Computed properties of HfZr2VO8 (P3m1)

HfZr2VO8 was modelled from HfZr2TiS8 (P3m1; itself made from HfS2 by substitution) by replacing Ti by V, then replacing S by O.

rev-vdW-DF2: plane-wave DFT (VASP), gave the structure

Computing times, on virtual CPUs of a shared server
Method | k-points | One run
rev-vdW-DF2 (VASP) | 12×12×2 | 3.9 min on 16 CPUs
One run is the wall time to compute the 12-atom cell from scratch, at fixed geometry with those k-points, plus any analysis of its bands, orbitals and charges, which differs between methods.

A machine-learned potential finds that this structure, once disturbed, distorts and gains at least 7 meV per atom. The density of states is a broadened average over interpolated bands, and can be 20% or more from the value at the Fermi level itself. rev-vdW-DF2 often misses the gap of magnetic compounds like this one. The spins were started parallel, and another order may lie lower.

data_HfZr2VO8
_symmetry_space_group_name_H-M 'P3m1'
_symmetry_Int_Tables_number 156
_cell_length_a 3.196
_cell_length_b 3.196
_cell_length_c 18.233
_cell_angle_alpha 90
_cell_angle_beta 90
_cell_angle_gamma 120
loop_
_atom_site_label
_atom_site_fract_x
_atom_site_fract_y
_atom_site_fract_z
O1 0.6667 0.3333 0.205
O2 0.3333 0.6667 0.0598
O3 0.6667 0.3333 0.4392
O4 0.3333 0.6667 0.2939
O5 0.6667 0.3333 0.6958
O6 0.3333 0.6667 0.5486
O7 0.6667 0.3333 0.9525
O8 0.3333 0.6667 0.8053
V1 0 0 0.2495
Zr1 0 0 0.4939
Zr2 0 0 0.7505
Hf1 0 0 0.0061

Property | rev-vdW-DF2
Formation energy (eV/atom) | −3.104
Spin moment per atom (μB) | 0.08
Volume per atom (Å³) | 13.44
Density of states within 0.4 eV of E_F (states/eV per atom) | 0.17

It has no band gap in rev-vdW-DF2, and the states at the Fermi level are mainly V d.